Relaxed structures: Ga5NPAs3

In Ga5NPAs3, a fraction x of the Ga atoms was replaced by Al. Every composition used one cell of 10 atoms with 5 of these sites, and the atoms and the lattice relaxed.

Ga5NPAs3 (Cm), relaxed in r2SCAN+D3(BJ)-ATM (our DFT code):
{"group": "Cm", "cell": {"a": 12.595, "b": 3.813, "c": 9.301, "beta": 120.16}, "sites": [["As", "2a", 0.0072, 0, 0.258], ["As", "2a", 0.0931, 0.5, 0.6414], ["As", "2a", 0.3905, 0, 0.8279], ["Ga", "2a", 0.1316, 0.5, 0.4066], ["Ga", "2a", 0.194, 0, 0.8135], ["Ga", "2a", 0.3026, 0.5, 0.2352], ["Ga", "2a", 0.3755, 0, 0.5561], ["Ga", "2a", 0.4989, 0.5, 0.9932], ["N", "2a", 0.3002, 0.5, 0.4452], ["P", "2a", 0.2064, 0, 0.073]]}

Ga5NPAs3 (Cm), relaxed in r2SCAN0+SOC (our DFT code):
{"group": "Cm", "cell": {"a": 12.578, "b": 3.801, "c": 9.291, "beta": 120.09}, "sites": [["As", "2a", 0.0073, 0, 0.258], ["As", "2a", 0.0929, 0.5, 0.6411], ["As", "2a", 0.3904, 0, 0.8278], ["Ga", "2a", 0.1318, 0.5, 0.4067], ["Ga", "2a", 0.194, 0, 0.8131], ["Ga", "2a", 0.3028, 0.5, 0.2358], ["Ga", "2a", 0.3756, 0, 0.5564], ["Ga", "2a", 0.4988, 0.5, 0.9932], ["N", "2a", 0.3, 0.5, 0.445], ["P", "2a", 0.2063, 0, 0.0729]]}

Ga5NPAs3 (Cm), relaxed in LDA (CP2K):
{"group": "Cm", "cell": {"a": 12.544, "b": 3.795, "c": 9.262, "beta": 120.16}, "sites": [["As", "2a", 0.1097, 0.5, 0.1724], ["As", "2a", 0.4067, 0, 0.3588], ["As", "2a", 0.4928, 0.5, 0.7417], ["Ga", "2a", 0.0012, 0, 0.0069], ["Ga", "2a", 0.1246, 0.5, 0.4445], ["Ga", "2a", 0.1975, 0, 0.7652], ["Ga", "2a", 0.3061, 0.5, 0.186], ["Ga", "2a", 0.3682, 0, 0.5932], ["N", "2a", 0.1995, 0, 0.5546], ["P", "2a", 0.2938, 0.5, 0.9267]]}

AlGa4NPAs3 (Cm), relaxed in PBEsol (our DFT code):
{"group": "Cm", "cell": {"a": 12.615, "b": 3.821, "c": 9.33, "beta": 120.07}, "sites": [["Al", "2a", 0.4985, 0.5, 0.9928], ["As", "2a", 0.0072, 0, 0.2586], ["As", "2a", 0.0932, 0.5, 0.6414], ["As", "2a", 0.3899, 0, 0.8258], ["Ga", "2a", 0.1322, 0.5, 0.4072], ["Ga", "2a", 0.1936, 0, 0.8141], ["Ga", "2a", 0.3031, 0.5, 0.2361], ["Ga", "2a", 0.375, 0, 0.5545], ["N", "2a", 0.3004, 0.5, 0.4451], ["P", "2a", 0.207, 0, 0.0743]]}

AlGa4NPAs3 (Cm), relaxed in HSE06 (our DFT code):
{"group": "Cm", "cell": {"a": 12.656, "b": 3.828, "c": 9.359, "beta": 120.02}, "sites": [["Al", "2a", 0.4988, 0.5, 0.9933], ["As", "2a", 0.007, 0, 0.2578], ["As", "2a", 0.0932, 0.5, 0.6412], ["As", "2a", 0.3906, 0, 0.8273], ["Ga", "2a", 0.1319, 0.5, 0.4067], ["Ga", "2a", 0.1939, 0, 0.8136], ["Ga", "2a", 0.3028, 0.5, 0.2361], ["Ga", "2a", 0.3755, 0, 0.5558], ["N", "2a", 0.2999, 0.5, 0.4446], ["P", "2a", 0.2064, 0, 0.0736]]}

Al3Ga2NPAs3 (Cm), relaxed in PBEsol (our DFT code):
{"group": "Cm", "cell": {"a": 12.597, "b": 3.827, "c": 9.342, "beta": 120.26}, "sites": [["Al", "2a", 0.1356, 0.5, 0.4077], ["Al", "2a", 0.1921, 0, 0.813], ["Al", "2a", 0.4985, 0.5, 0.9939], ["As", "2a", 0.0085, 0, 0.2601], ["As", "2a", 0.0918, 0.5, 0.6388], ["As", "2a", 0.3893, 0, 0.8258], ["Ga", "2a", 0.3041, 0.5, 0.2372], ["Ga", "2a", 0.3746, 0, 0.5547], ["N", "2a", 0.2975, 0.5, 0.4434], ["P", "2a", 0.2079, 0, 0.0755]]}

Al3Ga2NPAs3 (Cm), relaxed in r2SCAN+D3(BJ)-ATM (our DFT code):
{"group": "Cm", "cell": {"a": 12.57, "b": 3.819, "c": 9.318, "beta": 120.2}, "sites": [["Al", "2a", 0.1348, 0.5, 0.4075], ["Al", "2a", 0.1925, 0, 0.8122], ["Al", "2a", 0.4988, 0.5, 0.9942], ["As", "2a", 0.0087, 0, 0.2597], ["As", "2a", 0.0919, 0.5, 0.6392], ["As", "2a", 0.3899, 0, 0.8271], ["Ga", "2a", 0.3041, 0.5, 0.2366], ["Ga", "2a", 0.3752, 0, 0.5561], ["N", "2a", 0.2966, 0.5, 0.443], ["P", "2a", 0.2075, 0, 0.0743]]}

Al3Ga2NPAs3 (Cm), relaxed in mBEEF (VASP):
{"group": "Cm", "cell": {"a": 12.608, "b": 3.839, "c": 9.356, "beta": 120.08}, "sites": [["Al", "2a", 0.0006, 0, 0.0053], ["Al", "2a", 0.3076, 0.5, 0.1881], ["Al", "2a", 0.3658, 0, 0.5932], ["As", "2a", 0.1096, 0.5, 0.1708], ["As", "2a", 0.4071, 0, 0.3602], ["As", "2a", 0.4907, 0.5, 0.7401], ["Ga", "2a", 0.1249, 0.5, 0.443], ["Ga", "2a", 0.196, 0, 0.7636], ["N", "2a", 0.2046, 0, 0.5587], ["P", "2a", 0.293, 0.5, 0.927]]}

Al3Ga2NPAs3 (Cm), relaxed in r2SCAN0+SOC (our DFT code):
{"group": "Cm", "cell": {"a": 12.556, "b": 3.808, "c": 9.311, "beta": 120.14}, "sites": [["Al", "2a", 0.1352, 0.5, 0.4075], ["Al", "2a", 0.1924, 0, 0.812], ["Al", "2a", 0.4987, 0.5, 0.9943], ["As", "2a", 0.0087, 0, 0.2597], ["As", "2a", 0.0916, 0.5, 0.6389], ["As", "2a", 0.3897, 0, 0.8268], ["Ga", "2a", 0.3042, 0.5, 0.2371], ["Ga", "2a", 0.3752, 0, 0.5563], ["N", "2a", 0.2968, 0.5, 0.4431], ["P", "2a", 0.2074, 0, 0.0743]]}

Al3Ga2NPAs3 (Cm), relaxed in HSE06 (our DFT code):
{"group": "Cm", "cell": {"a": 12.617, "b": 3.831, "c": 9.357, "beta": 120.14}, "sites": [["Al", "2a", 0.1353, 0.5, 0.4074], ["Al", "2a", 0.1924, 0, 0.8122], ["Al", "2a", 0.4988, 0.5, 0.9945], ["As", "2a", 0.0089, 0, 0.26], ["As", "2a", 0.0921, 0.5, 0.639], ["As", "2a", 0.3899, 0, 0.8273], ["Ga", "2a", 0.3037, 0.5, 0.2367], ["Ga", "2a", 0.375, 0, 0.556], ["N", "2a", 0.2967, 0.5, 0.4429], ["P", "2a", 0.2072, 0, 0.0739]]}

Al3Ga2NPAs3 (Cm), relaxed in LDA (CP2K):
{"group": "Cm", "cell": {"a": 12.504, "b": 3.799, "c": 9.274, "beta": 120.24}, "sites": [["Al", "2a", 0.1353, 0.5, 0.4076], ["Al", "2a", 0.1921, 0, 0.8126], ["Al", "2a", 0.4984, 0.5, 0.994], ["As", "2a", 0.009, 0, 0.2603], ["As", "2a", 0.0923, 0.5, 0.639], ["As", "2a", 0.3896, 0, 0.8268], ["Ga", "2a", 0.3041, 0.5, 0.2364], ["Ga", "2a", 0.3749, 0, 0.5554], ["N", "2a", 0.2971, 0.5, 0.4433], ["P", "2a", 0.2073, 0, 0.0746]]}

Al4GaNPAs3 (Cm), relaxed in PBEsol (our DFT code):
{"group": "Cm", "cell": {"a": 12.606, "b": 3.838, "c": 9.317, "beta": 120.54}, "sites": [["Al", "2a", 0.1353, 0.5, 0.4066], ["Al", "2a", 0.1922, 0, 0.8134], ["Al", "2a", 0.3043, 0.5, 0.2422], ["Al", "2a", 0.4996, 0.5, 0.994], ["As", "2a", 0.0077, 0, 0.2598], ["As", "2a", 0.0918, 0.5, 0.6384], ["As", "2a", 0.3892, 0, 0.8253], ["Ga", "2a", 0.3743, 0, 0.5539], ["N", "2a", 0.2962, 0.5, 0.4394], ["P", "2a", 0.2094, 0, 0.0771]]}

Al4GaNPAs3 (Cm), relaxed in HSE06 (our DFT code):
{"group": "Cm", "cell": {"a": 12.614, "b": 3.838, "c": 9.324, "beta": 120.33}, "sites": [["Al", "2a", 0.0002, 0, 0.0054], ["Al", "2a", 0.1964, 0, 0.7586], ["Al", "2a", 0.3074, 0.5, 0.1868], ["Al", "2a", 0.3651, 0, 0.594], ["As", "2a", 0.1103, 0.5, 0.1734], ["As", "2a", 0.4075, 0, 0.361], ["As", "2a", 0.4923, 0.5, 0.7402], ["Ga", "2a", 0.1251, 0.5, 0.4451], ["N", "2a", 0.2045, 0, 0.5617], ["P", "2a", 0.2912, 0.5, 0.9238]]}

Al5NPAs3 (Cm), relaxed in PBEsol (our DFT code):
{"group": "Cm", "cell": {"a": 12.6, "b": 3.809, "c": 9.305, "beta": 120.85}, "sites": [["Al", "2a", 0.1368, 0.5, 0.4108], ["Al", "2a", 0.1929, 0, 0.813], ["Al", "2a", 0.3061, 0.5, 0.2444], ["Al", "2a", 0.3684, 0, 0.5462], ["Al", "2a", 0.4992, 0.5, 0.9926], ["As", "2a", 0.0092, 0, 0.26], ["As", "2a", 0.0885, 0.5, 0.6375], ["As", "2a", 0.3886, 0, 0.8219], ["N", "2a", 0.3001, 0.5, 0.4453], ["P", "2a", 0.2101, 0, 0.0783]]}

Al5NPAs3 (Cm), relaxed in r2SCAN+D3(BJ)-ATM (our DFT code):
{"group": "Cm", "cell": {"a": 12.566, "b": 3.796, "c": 9.284, "beta": 120.61}, "sites": [["Al", "2a", 0.1357, 0.5, 0.4099], ["Al", "2a", 0.1933, 0, 0.8125], ["Al", "2a", 0.3055, 0.5, 0.2432], ["Al", "2a", 0.3699, 0, 0.5488], ["Al", "2a", 0.4994, 0.5, 0.9932], ["As", "2a", 0.0089, 0, 0.2596], ["As", "2a", 0.0891, 0.5, 0.6383], ["As", "2a", 0.3893, 0, 0.8234], ["N", "2a", 0.2993, 0.5, 0.4444], ["P", "2a", 0.2096, 0, 0.0769]]}

Al5NPAs3 (Cm), relaxed in mBEEF (VASP):
{"group": "Cm", "cell": {"a": 12.572, "b": 3.803, "c": 9.288, "beta": 120.41}, "sites": [["Al", "2a", 0.1355, 0.5, 0.4093], ["Al", "2a", 0.1933, 0, 0.8125], ["Al", "2a", 0.3047, 0.5, 0.2422], ["Al", "2a", 0.3705, 0, 0.5495], ["Al", "2a", 0.4997, 0.5, 0.9935], ["As", "2a", 0.0089, 0, 0.2598], ["As", "2a", 0.0899, 0.5, 0.6388], ["As", "2a", 0.3897, 0, 0.8245], ["N", "2a", 0.2987, 0.5, 0.4434], ["P", "2a", 0.2092, 0, 0.0765]]}

Al5NPAs3 (Cm), relaxed in r2SCAN0+SOC (our DFT code):
{"group": "Cm", "cell": {"a": 12.557, "b": 3.789, "c": 9.279, "beta": 120.53}, "sites": [["Al", "2a", 0.0007, 0, 0.0067], ["Al", "2a", 0.1297, 0.5, 0.4508], ["Al", "2a", 0.1946, 0, 0.7567], ["Al", "2a", 0.3067, 0.5, 0.1876], ["Al", "2a", 0.3641, 0, 0.5903], ["As", "2a", 0.1107, 0.5, 0.1764], ["As", "2a", 0.4107, 0, 0.3618], ["As", "2a", 0.4911, 0.5, 0.7404], ["N", "2a", 0.201, 0, 0.556], ["P", "2a", 0.2907, 0.5, 0.9232]]}

Al5NPAs3 (Cm), relaxed in HSE06 (our DFT code):
{"group": "Cm", "cell": {"a": 12.605, "b": 3.807, "c": 9.311, "beta": 120.61}, "sites": [["Al", "2a", 0.0006, 0, 0.0068], ["Al", "2a", 0.1303, 0.5, 0.4519], ["Al", "2a", 0.1947, 0, 0.7565], ["Al", "2a", 0.3068, 0.5, 0.1872], ["Al", "2a", 0.3637, 0, 0.59], ["As", "2a", 0.1109, 0.5, 0.1769], ["As", "2a", 0.4108, 0, 0.3619], ["As", "2a", 0.491, 0.5, 0.7402], ["N", "2a", 0.2007, 0, 0.5559], ["P", "2a", 0.2905, 0.5, 0.9227]]}

Al5NPAs3 (Cm), relaxed in LDA (CP2K):
{"group": "Cm", "cell": {"a": 12.502, "b": 3.78, "c": 9.233, "beta": 120.78}, "sites": [["Al", "2a", 0.1365, 0.5, 0.4102], ["Al", "2a", 0.1929, 0, 0.8129], ["Al", "2a", 0.3058, 0.5, 0.2439], ["Al", "2a", 0.3692, 0, 0.5473], ["Al", "2a", 0.4991, 0.5, 0.9927], ["As", "2a", 0.0092, 0, 0.2601], ["As", "2a", 0.0891, 0.5, 0.6377], ["As", "2a", 0.3888, 0, 0.8226], ["N", "2a", 0.2997, 0.5, 0.4448], ["P", "2a", 0.2098, 0, 0.0778]]}
